Computed properties of LiH4GaO4 (P2/m)

LiH4GaO4 was modelled from LiH4AlO4 (P2/m; itself made from H2CdO2 by substitution) by replacing Al by Ga.

Structure relaxed by PBE+D3(BJ) in the program VASP. Also run on that structure: the hybrid HSE06@PBE (GPAW). Relaxed separately: the machine-learned potential SevenNet-l3i5+D3(BJ).

Computing times, on virtual CPUs of a shared server
Method | k-points | One run
PBE+D3(BJ) (VASP) | 5×8×5 | not given
HSE06@PBE (GPAW) | 3×4×3 | 1.7 min on 2 CPUs
SevenNet-l3i5+D3(BJ) | n/a | 1.3 s on 1 CPU
One run is the wall time to compute the 10-atom cell from scratch, at fixed geometry with those k-points, plus any analysis of its bands, orbitals and charges, which differs between methods.

A machine-learned potential finds that this structure, once disturbed, distorts and gains at least 28 meV per atom.

Monoclinic, P2/m (No. 10), with a = 4.553 Å, b = 3.134 Å, c = 5.315 Å, β = 90.9°
H 2m (0.435, 0, 0.308), 2n (0.562, 1/2, 0.161)
Li 1f (0, 1/2, 1/2)
O 2m (0.222, 0, 0.314), 2n (0.776, 1/2, 0.157)
Ga 1a (0, 0, 0)

Li has 6 O at 2.07 to 2.12 Å; Ga has 6 O at 1.94 to 2.05 Å.

Band gap (eV): PBE+D3(BJ) gives 3.34, HSE06@PBE gives 5.14
Formation energy (eV/atom): PBE+D3(BJ) gives −1.408, SevenNet-l3i5+D3(BJ) gives −1.395
Volume per atom (Å³): PBE+D3(BJ) gives 7.58, SevenNet-l3i5+D3(BJ) gives 7.55
Harmonic-mean electron mass (m_e): PBE+D3(BJ) gives 0.425
Harmonic-mean hole mass (m_e): PBE+D3(BJ) gives 1.89

In PBE+D3(BJ) the gap is indirect; the valence edge is mainly O p.

At 0 K, SevenNet-l3i5+D3(BJ) finds it unstable, with imaginary vibration at the zone centre (down to 345i cm⁻¹).